Relaxed structures: CaNiRuGe2

In CaNiRuGe2, a fraction x of the Ca atoms was replaced by Ba. Every composition used one cell of 10 atoms with 2 of these sites, and the atoms and the lattice relaxed.

CaNiRuGe2 (started in I-4m2), relaxed in vdW-DF3-opt1 (Quantum ESPRESSO):
{"group": "F222", "cell": {"a": 5.673, "b": 5.674, "c": 10.468}, "sites": [["Ca", "4a", 0, 0, 0], ["Ge", "8g", 0, 0, 0.3743], ["Ni", "4d", 0.25, 0.25, 0.75], ["Ru", "4c", 0.25, 0.25, 0.25]]}

CaNiRuGe2 (I-4m2), relaxed in HSEsol (our DFT code):
{"group": "I-4m2", "cell": {"a": 4.0, "c": 10.381}, "sites": [["Ca", "2a", 0, 0, 0], ["Ge", "4e", 0, 0, 0.3723], ["Ni", "2d", 0, 0.5, 0.75], ["Ru", "2c", 0, 0.5, 0.25]]}

BaCaNi2Ru2Ge4 (C222), relaxed in PBEsol (our DFT code):
{"group": "C222", "cell": {"a": 5.738, "b": 11.001, "c": 5.755}, "sites": [["Ba", "2a", 0, 0, 0], ["Ca", "2c", 0, 0.5, 0.5], ["Ge", "4g", 0, 0.361, 0], ["Ge", "4h", 0, 0.1298, 0.5], ["Ni", "4k", 0.25, 0.25, 0.2555], ["Ru", "4k", 0.25, 0.25, 0.7414]]}

BaCaNi2Ru2Ge4 (C222), relaxed in LDA (VASP):
{"group": "C222", "cell": {"a": 5.699, "b": 10.915, "c": 5.718}, "sites": [["Ba", "2a", 0, 0, 0], ["Ca", "2c", 0, 0.5, 0.5], ["Ge", "4g", 0, 0.3614, 0], ["Ge", "4h", 0, 0.1292, 0.5], ["Ni", "4k", 0.25, 0.25, 0.2556], ["Ru", "4k", 0.25, 0.25, 0.7411]]}

BaCaNi2Ru2Ge4 (C222), relaxed in vdW-DF3-opt1 (Quantum ESPRESSO):
{"group": "C222", "cell": {"a": 5.744, "b": 11.078, "c": 5.764}, "sites": [["Ba", "2a", 0, 0, 0], ["Ca", "2c", 0, 0.5, 0.5], ["Ge", "4g", 0, 0.3605, 0], ["Ge", "4h", 0, 0.1305, 0.5], ["Ni", "4k", 0.25, 0.25, 0.2555], ["Ru", "4k", 0.25, 0.25, 0.7413]]}

BaCaNi2Ru2Ge4 (C222), relaxed in r2SCAN+rVV10 (our DFT code):
{"group": "C222", "cell": {"a": 5.749, "b": 11.174, "c": 5.766}, "sites": [["Ba", "2a", 0, 0, 0], ["Ca", "2c", 0, 0.5, 0.5], ["Ge", "4g", 0, 0.3588, 0], ["Ge", "4h", 0, 0.1327, 0.5], ["Ni", "4k", 0.25, 0.25, 0.2552], ["Ru", "4k", 0.25, 0.25, 0.7421]]}

BaCaNi2Ru2Ge4 (C222), relaxed in HSE06 (our DFT code):
{"group": "C222", "cell": {"a": 5.771, "b": 11.155, "c": 5.786}, "sites": [["Ba", "2a", 0, 0, 0], ["Ca", "2c", 0, 0.5, 0.5], ["Ge", "4g", 0, 0.357, 0], ["Ge", "4h", 0, 0.1337, 0.5], ["Ni", "4k", 0.25, 0.25, 0.2553], ["Ru", "4k", 0.25, 0.25, 0.7421]]}

BaCaNi2Ru2Ge4 (C222), relaxed in HSEsol (our DFT code):
{"group": "C222", "cell": {"a": 5.719, "b": 11.005, "c": 5.735}, "sites": [["Ba", "2a", 0, 0, 0], ["Ca", "2c", 0, 0.5, 0.5], ["Ge", "4g", 0, 0.3578, 0], ["Ge", "4h", 0, 0.1324, 0.5], ["Ni", "4k", 0.25, 0.25, 0.2555], ["Ru", "4k", 0.25, 0.25, 0.7417]]}

BaNiRuGe2 (F222), relaxed in r2SCAN (our DFT code):
{"group": "F222", "cell": {"a": 5.732, "b": 5.734, "c": 12.662}, "sites": [["Ba", "4a", 0, 0, 0], ["Ge", "8g", 0, 0, 0.3495], ["Ni", "4c", 0.25, 0.25, 0.25], ["Ru", "4d", 0.25, 0.25, 0.75]]}

BaNiRuGe2 (F222), relaxed in PBEsol (our DFT code):
{"group": "F222", "cell": {"a": 5.711, "b": 5.713, "c": 12.224}, "sites": [["Ba", "4a", 0, 0, 0], ["Ge", "8g", 0, 0, 0.3536], ["Ni", "4c", 0.25, 0.25, 0.25], ["Ru", "4d", 0.25, 0.25, 0.75]]}

BaNiRuGe2 (F222), relaxed in vdW-DF3-opt1 (Quantum ESPRESSO):
{"group": "F222", "cell": {"a": 5.717, "b": 5.718, "c": 12.319}, "sites": [["Ba", "4a", 0, 0, 0], ["Ge", "8g", 0, 0, 0.3533], ["Ni", "4c", 0.25, 0.25, 0.25], ["Ru", "4d", 0.25, 0.25, 0.75]]}

BaNiRuGe2 (F222), relaxed in r2SCAN+rVV10 (our DFT code):
{"group": "F222", "cell": {"a": 5.717, "b": 5.718, "c": 12.508}, "sites": [["Ba", "4a", 0, 0, 0], ["Ge", "8g", 0, 0, 0.3508], ["Ni", "4c", 0.25, 0.25, 0.25], ["Ru", "4d", 0.25, 0.25, 0.75]]}

BaNiRuGe2 (F222), relaxed in HSE06 (our DFT code):
{"group": "F222", "cell": {"a": 5.754, "b": 5.755, "c": 12.424}, "sites": [["Ba", "4a", 0, 0, 0], ["Ge", "8g", 0, 0, 0.349], ["Ni", "4c", 0.25, 0.25, 0.25], ["Ru", "4d", 0.25, 0.25, 0.75]]}

BaNiRuGe2 (F222), relaxed in HSEsol (our DFT code):
{"group": "F222", "cell": {"a": 5.698, "b": 5.7, "c": 12.247}, "sites": [["Ba", "4a", 0, 0, 0], ["Ge", "8g", 0, 0, 0.3502], ["Ni", "4c", 0.25, 0.25, 0.25], ["Ru", "4d", 0.25, 0.25, 0.75]]}

BaNiRuGe2 (F222), relaxed in LDA (SIESTA):
{"group": "F222", "cell": {"a": 5.699, "b": 5.702, "c": 11.893}, "sites": [["Ba", "4a", 0, 0, 0], ["Ge", "8g", 0, 0, 0.3566], ["Ni", "4c", 0.25, 0.25, 0.25], ["Ru", "4d", 0.25, 0.25, 0.75]]}
